Crystal record: Hg2Zn5Se2Te5 (R3m)

Hg2Zn5Se2Te5 was modelled from Mg2Cd5Se2Te5 (R3m; itself made from CdTe by substitution) by replacing Cd by Zn, then replacing Mg by Hg.

How was it computed?
We optimised the atoms and lattice with plane-wave r2SCAN in VASP, keeping the symmetry. We then ran the hybrid HSE06 (VASP) on the result. For comparison we relaxed it with PBEsol (VASP) and the machine-learned potential PET-OMat-S.

Computing times, on virtual CPUs of a shared Intel Xeon server
Method | k-points | One run
r2SCAN (VASP) | 6×6×6 | 3.7 min on 16 CPUs
PBEsol (VASP) | 6×6×6 | 2.2 min on 8 CPUs
TASK (VASP) | 6×6×6 | 16 min on 12 CPUs
HSE06 (VASP) | 4×4×4 | 53 min on 16 CPUs
PET-OMat-S | n/a | under 1 s on 1 CPU
One run is the wall time to compute the 14-atom cell from scratch, at fixed geometry with those k-points, plus any analysis of its bands, orbitals and charges, which differs between methods. Semilocal runs correct the energies, forces and stresses of HSE06 (VASP) for a coarse k-mesh, and a single run's time leaves them out.

Spin-orbit coupling is left out of the properties listed below, though the crystal holds Hg and Te. The HSE06 k-mesh is coarse, which can put its gap about 0.1 eV off.

Where are the atoms?
Trigonal, R3m (No. 160, hexagonal axes), with a = 4.330 Å, c = 74.419 Å
Hg 3a (0, 0, 0.0018), 3a (0, 0, 0.4252)
Se 3a (0, 0, 0.3895), 3a (0, 0, 0.6813)
Zn 3a (0, 0, 0.2855), 3a (0, 0, 0.5715), 3a (0, 0, 0.8575), 3a (0, 0, 0.1435), 3a (0, 0, 0.7142)
Te 3a (0, 0, 0.9639), 3a (0, 0, 1/4), 3a (0, 0, 0.5360), 3a (0, 0, 0.8220), 3a (0, 0, 0.1081)

What does the calculation predict?
Band gap (eV): r2SCAN gives 0.03, HSE06 gives 0.44, PBEsol gives 0.00
Formation energy (eV/atom): r2SCAN gives −0.478, PBEsol gives −0.346, PET-OMat-S gives −0.400
Volume per atom (Å³): r2SCAN gives 28.78, PBEsol gives 28.18, PET-OMat-S gives 29.85
Bulk modulus (GPa): PET-OMat-S gives 41

The r2SCAN gap is so narrow that the bands may be crossed or inverted.

What is known of its stability?
At 0 K, PET-OMat-S finds no imaginary vibration in a supercell of 56 atoms.